Crystal record: Pd4CoNi (P4/nmm)

Pd4CoNi was built from Pt2Ni (I4/mmm) by making a 2 + 2 superlattice of Ni and Co (001) planes, then replacing Pt by Pd.

Method
Structure relaxed by PBEsol in our DFT code. Also run on that structure: the hybrid HSE06 (our DFT code) and OFR2 (VASP). Relaxed separately: the machine-learned potential PET-OMat-S.

Computing times, on virtual CPUs of a shared AMD EPYC server
Method | k-points | One run
PBEsol (our DFT code) | 11×11×2 | 88 s on 2 CPUs
OFR2 (VASP) | 11×11×2 | not given
r2SCAN (Quantum ESPRESSO) | 11×11×2 | not given
HSE06 (our DFT code) | 10×10×2 | 2.8 min on 16 CPUs
PET-OMat-S | n/a | under 1 s on 1 CPU
PBEsol+DMFT (w2dynamics) | 14×14×2 | not given
One run is the wall time to compute the 12-atom cell from scratch, at fixed geometry with those k-points, plus any analysis of its bands, orbitals and charges, which differs between methods. DMFT's k-points and times are for primitive cells, which can have fewer atoms, and one run covers its bands and all the iterations of its loop.

HSE06 tends to make a metal's bands too wide and its moments too large, so a GGA is often nearer to measurement. OFR2 is an orbital-free form of r2SCAN, made for metals, which takes the density's Laplacian in place of the kinetic energy density. The density of states is a broadened average over interpolated bands, and can be 20% or more from the value at the Fermi level itself. Bulk Pd4CoNi (Pd4CoNi) was computed with parallel spins. At its relaxed geometry under PBEsol, the lower of two antiparallel starts ends about 15 meV per magnetic atom higher, and no other order was tried. The k-mesh alone can make changes of about 3% in the density of states, so its trend here is hardly resolved.

Structure
The crystal is tetragonal, P4/nmm (No. 129, origin choice 1), with a = 2.691 Å, c = 22.068 Å. Its sites are Co 2c (0, 1/2, 0.1256); Ni 2c (1/2, 0, 0.3757); Pd 2c (1/2, 0, 0.0465), 2c (0, 1/2, 0.4542), 2c (0, 1/2, 0.2971), 2c (1/2, 0, 0.2047).

Properties
Property | Method and value
Formation energy (eV/atom) | PBEsol gives 0.012, PET-OMat-S gives −0.004
Spin moment per atom (μB) | PBEsol gives 0.70, HSE06 gives 0.77, OFR2 gives 0.70
Volume per atom (Å³) | PBEsol gives 13.31, PET-OMat-S gives 13.93
Bulk modulus (GPa) | PET-OMat-S gives 162
Density of states within 0.4 eV of E_F (states/eV per atom) | PBEsol gives 1.24, HSE06 gives 0.32, OFR2 gives 1.10

It has no band gap in PBEsol, and the states at the Fermi level are mainly Pd d, Ni d and Co d. It has none in HSE06 either. Dynamical mean-field theory (PBEsol+DMFT in w2dynamics; U = 7.3 eV and J = 0.88 eV on Co d; U = 8.5 eV and J = 0.93 eV on Ni d; U = 5.1 eV and J = 0.7 eV on Pd d) describes the paramagnet at 600 K. Such results depend on U and J. The paramagnet is a bad metal, in which d electrons of Co scatter too strongly to form quasiparticles, so it has no mass enhancement. It has unscreened d moments of up to 1.9 μB.

Stability
At 0 K, PET-OMat-S finds no imaginary vibration at the zone centre.